Relaxed structures: Cu3BiS3

Biaxial strain was applied to Cu3BiS3 in the (100) plane. Positive strain is tensile. The atoms and the rest of the lattice relaxed, so that the only stress is the imposed one.

Cu3BiS3 (P212121), -1.2% biaxial strain in the (100) plane, relaxed in PBE (VASP):
{"group": "P2_12_12_1", "cell": {"a": 6.966, "b": 7.628, "c": 10.28}, "sites": [["Bi", "4a", 0.1431, 0.3171, 0.2612], ["Cu", "4a", 0.0322, 0.9481, 0.548], ["Cu", "4a", 0.0946, 0.2833, 0.6058], ["Cu", "4a", 0.161, 0.1599, 0.9038], ["S", "4a", 0.0622, 0.6884, 0.4296], ["S", "4a", 0.0883, 0.6772, 0.068], ["S", "4a", 0.099, 0.9416, 0.7612]]}

Cu3BiS3 (P212121), -2.4% biaxial strain in the (100) plane, relaxed in PBE (VASP):
{"group": "P2_12_12_1", "cell": {"a": 7.05, "b": 7.535, "c": 10.156}, "sites": [["Bi", "4a", 0.1452, 0.3229, 0.2615], ["Cu", "4a", 0.0335, 0.9493, 0.5485], ["Cu", "4a", 0.1006, 0.2809, 0.6105], ["Cu", "4a", 0.1678, 0.1651, 0.9029], ["S", "4a", 0.0566, 0.6864, 0.4297], ["S", "4a", 0.0873, 0.6799, 0.0684], ["S", "4a", 0.1006, 0.9418, 0.7629]]}

Cu3BiS3 (P212121), -3.6% biaxial strain in the (100) plane, relaxed in PBE (VASP):
{"group": "P2_12_12_1", "cell": {"a": 7.134, "b": 7.443, "c": 10.031}, "sites": [["Bi", "4a", 0.1467, 0.3291, 0.2625], ["Cu", "4a", 0.034, 0.9516, 0.5484], ["Cu", "4a", 0.1052, 0.2798, 0.618], ["Cu", "4a", 0.1735, 0.1703, 0.9027], ["S", "4a", 0.0514, 0.6851, 0.4297], ["S", "4a", 0.0883, 0.6834, 0.0683], ["S", "4a", 0.1038, 0.9429, 0.7636]]}

Cu3BiS3 (P212121), -3.6% biaxial strain in the (100) plane, other dimensions held, relaxed in PBE (VASP):
{"group": "P2_12_12_1", "cell": {"a": 6.889, "b": 7.443, "c": 10.031}, "sites": [["Bi", "4a", 0.1486, 0.3288, 0.251], ["Cu", "4a", 0.0374, 0.951, 0.5345], ["Cu", "4a", 0.1019, 0.2731, 0.6217], ["Cu", "4a", 0.1586, 0.1705, 0.895], ["S", "4a", 0.066, 0.6736, 0.4313], ["S", "4a", 0.0823, 0.694, 0.0688], ["S", "4a", 0.0984, 0.9442, 0.754]]}
